Relaxed structures: Li2ZnCl4

In Li2ZnCl4, one Cl atom in 16 was replaced by S, Se or Te. All runs used one cell of 28 atoms, in which the atoms and the lattice relaxed.

Li2ZnCl4 (I41/amd), relaxed in PBEsol (GPAW):
{"group": "I4_1/amd", "origin": 2, "cell": {"a": 7.238, "c": 10.234}, "sites": [["Cl", "16h", 0, 0.0066, 0.7533], ["Li", "8c", 0, 0, 0], ["Zn", "4b", 0, 0.25, 0.375]]}

Li2ZnCl4 (started in I41/amd), relaxed in optB88-vdW (SIESTA):
{"group": "Fd-3m", "origin": 2, "cell": {"a": 10.297}, "sites": [["Cl", "32e", 0.0046, 0.0046, 0.7454], ["Li", "16d", 0, 0, 0.5], ["Zn", "8a", 0.125, 0.125, 0.125]]}

S substituting for Cl in Li2ZnCl4 (I41/amd), 1 in 16, spin-polarized, relaxed in PBEsol (GPAW):
28
Lattice="0.0565 -5.1257 -5.1257 0 -5.0923 5.0923 -10.2893 0.0563 0.0563" pbc="T T T"
Zn -10.226 -5.065 -5.065
Li -3.738 -3.889 -3.889
S -6.384 -3.843 -3.843
Cl -1.267 -3.807 -3.807
Cl -8.895 -6.341 -3.735
Zn -7.677 -2.56 -2.56
Cl -6.439 -6.392 -1.3
Cl -3.819 -3.797 -1.338
Li -1.251 -3.813 -1.28
Li -3.888 -1.279 -1.279
Cl -1.331 -1.294 -1.294
Cl -8.895 -8.827 -1.248
Li -8.967 -6.287 -1.194
Cl -1.214 -6.34 -1.247
Cl -9.048 -3.774 -1.162
Cl -6.409 -1.196 -1.196
Zn -5.121 -5.084 0.009
Cl -1.241 -3.847 1.245
Cl -3.884 -1.25 1.243
Cl -3.819 -6.431 1.296
Li -1.251 -6.372 1.279
Cl -9.048 -6.255 1.318
Li -8.999 -3.758 1.334
Cl -6.447 -3.776 1.316
Li -6.386 -1.286 1.299
Zn -2.549 -2.537 2.555
Li -6.386 -3.793 3.806
Cl -3.884 -3.849 3.843

S substituting for Cl in Li2ZnCl4 (I41/amd), 1 in 16, spin-polarized, relaxed in optB88-vdW (SIESTA):
28
Lattice="0.0516 -5.1577 -5.1577 0 -5.1294 5.1294 -10.3585 0.0514 0.0514" pbc="T T T"
S -6.404 -3.869 -3.869
Li -3.746 -3.917 -3.917
Cl -1.281 -3.819 -3.819
Cl -8.948 -6.402 -3.748
Zn -7.742 -2.582 -2.582
Cl -3.825 -3.813 -1.359
Cl -8.948 -8.878 -1.273
Cl -6.497 -6.449 -1.319
Li -1.265 -3.838 -1.285
Li -3.923 -1.292 -1.292
Cl -1.361 -1.316 -1.316
Cl -1.212 -6.369 -1.24
Li -9.027 -6.33 -1.2
Cl -9.127 -3.814 -1.156
Cl -6.441 -1.194 -1.194
Zn -5.151 -5.121 0.009
Zn -10.347 0.049 0.049
Cl -1.242 -3.887 1.243
Cl -3.926 -1.25 1.239
Cl -3.825 -6.489 1.317
Li -1.265 -6.414 1.291
Cl -9.127 -6.286 1.315
Li -9.068 -3.783 1.346
Cl -6.511 -3.796 1.333
Li -6.437 -1.305 1.299
Zn -2.567 -2.553 2.576
Li -6.437 -3.831 3.824
Cl -3.926 -3.891 3.88

Se substituting for Cl in Li2ZnCl4 (I41/amd), 1 in 16, spin-polarized, relaxed in PBEsol (GPAW):
28
Lattice="0.0698 -5.1498 -5.1498 0 -5.1044 5.1044 -10.3315 0.0695 0.0695" pbc="T T T"
Zn -10.246 -5.077 -5.077
Li -3.667 -3.915 -3.915
Se -6.384 -3.839 -3.839
Cl -1.23 -3.821 -3.821
Cl -8.928 -6.364 -3.742
Zn -7.769 -2.508 -2.508
Cl -8.928 -8.846 -1.259
Cl -6.455 -6.417 -1.313
Cl -1.211 -6.362 -1.258
Cl -3.815 -3.808 -1.339
Li -1.258 -3.822 -1.275
Li -3.902 -1.283 -1.283
Cl -1.333 -1.293 -1.293
Li -8.995 -6.295 -1.191
Cl -6.439 -1.173 -1.173
Cl -9.109 -3.771 -1.132
Zn -5.12 -5.116 -0.012
Cl -3.815 -6.443 1.297
Li -1.258 -6.379 1.282
Cl -9.109 -6.237 1.333
Cl -1.255 -3.854 1.25
Cl -6.47 -3.813 1.292
Li -6.403 -1.351 1.3
Cl -3.89 -1.253 1.252
Li -9.067 -3.746 1.358
Zn -2.552 -2.539 2.565
Li -6.403 -3.804 3.753
Cl -3.89 -3.853 3.851

Se substituting for Cl in Li2ZnCl4 (I41/amd), 1 in 16, spin-polarized, relaxed in optB88-vdW (SIESTA):
28
Lattice="0.0633 -5.1771 -5.1771 0 -5.1411 5.1411 -10.4195 0.0628 0.0628" pbc="T T T"
Li -3.689 -3.944 -3.944
Cl -8.996 -6.424 -3.757
Se -6.432 -3.849 -3.849
Cl -1.25 -3.832 -3.832
Zn -7.863 -2.51 -2.51
Cl -3.822 -3.826 -1.358
Cl -8.996 -8.898 -1.283
Cl -6.525 -6.475 -1.334
Li -1.278 -3.849 -1.277
Li -3.94 -1.298 -1.298
Cl -1.367 -1.316 -1.316
Cl -1.21 -6.391 -1.249
Li -9.073 -6.341 -1.2
Cl -6.477 -1.165 -1.165
Cl -9.212 -3.814 -1.125
Zn -5.158 -5.155 -0.014
Zn -10.401 0.056 0.056
Cl -1.257 -3.893 1.248
Cl -3.938 -1.259 1.244
Cl -3.822 -6.499 1.315
Li -1.278 -6.418 1.292
Cl -9.212 -6.266 1.327
Cl -6.55 -3.837 1.304
Li -6.456 -1.366 1.309
Li -9.151 -3.772 1.369
Zn -2.573 -2.558 2.584
Li -6.456 -3.832 3.775
Cl -3.938 -3.897 3.882

Te substituting for Cl in Li2ZnCl4 (I41/amd), 1 in 16, spin-polarized, relaxed in PBEsol (GPAW):
28
Lattice="0.0719 -5.2158 -5.2158 0 -5.0679 5.0679 -10.4843 0.0715 0.0715" pbc="T T T"
Zn -10.392 -5.138 -5.138
Te -6.431 -3.856 -3.856
Li -3.635 -3.95 -3.95
Cl -1.209 -3.871 -3.871
Cl -9.079 -6.446 -3.811
Zn -7.991 -2.485 -2.485
Cl -9.079 -8.879 -1.378
Cl -6.516 -6.442 -1.374
Cl -1.235 -6.404 -1.336
Li -9.164 -6.333 -1.265
Cl -3.796 -3.816 -1.336
Li -1.28 -3.84 -1.294
Li -3.933 -1.286 -1.286
Cl -1.342 -1.288 -1.288
Cl -6.551 -1.191 -1.191
Cl -9.3 -3.79 -1.131
Zn -5.141 -5.145 -0.077
Li -1.28 -6.362 1.228
Cl -6.569 -3.872 1.196
Cl -1.288 -3.835 1.233
Li -6.505 -1.461 1.216
Cl -3.948 -1.246 1.25
Cl -3.796 -6.404 1.252
Cl -9.3 -6.199 1.278
Li -9.291 -3.722 1.346
Zn -2.582 -2.518 2.55
Li -6.505 -3.852 3.607
Cl -3.948 -3.818 3.822

Te substituting for Cl in Li2ZnCl4 (I41/amd), 1 in 16, spin-polarized, relaxed in optB88-vdW (SIESTA):
28
Lattice="0.0664 -5.2293 -5.2293 0 -5.1174 5.1174 -10.5752 0.0655 0.0655" pbc="T T T"
Li -3.666 -3.972 -3.972
Cl -1.235 -3.869 -3.869
Cl -9.141 -6.495 -3.818
Te -6.509 -3.842 -3.842
Zn -8.104 -2.453 -2.453
Cl -9.141 -8.935 -1.377
Cl -6.598 -6.504 -1.387
Li -9.221 -6.377 -1.259
Cl -1.225 -6.428 -1.311
Li -1.298 -3.868 -1.293
Cl -3.807 -3.837 -1.349
Li -3.973 -1.298 -1.298
Cl -1.378 -1.307 -1.307
Cl -6.572 -1.17 -1.17
Cl -9.411 -3.831 -1.115
Zn -5.178 -5.191 -0.073
Zn -10.55 0.064 0.064
Li -1.298 -6.41 1.25
Cl -6.663 -3.907 1.21
Cl -1.291 -3.88 1.237
Li -6.549 -1.478 1.247
Cl -3.807 -6.467 1.281
Cl -9.411 -6.232 1.286
Cl -3.998 -1.255 1.251
Li -9.37 -3.754 1.363
Zn -2.6 -2.542 2.575
Li -6.549 -3.871 3.639
Cl -3.998 -3.866 3.862
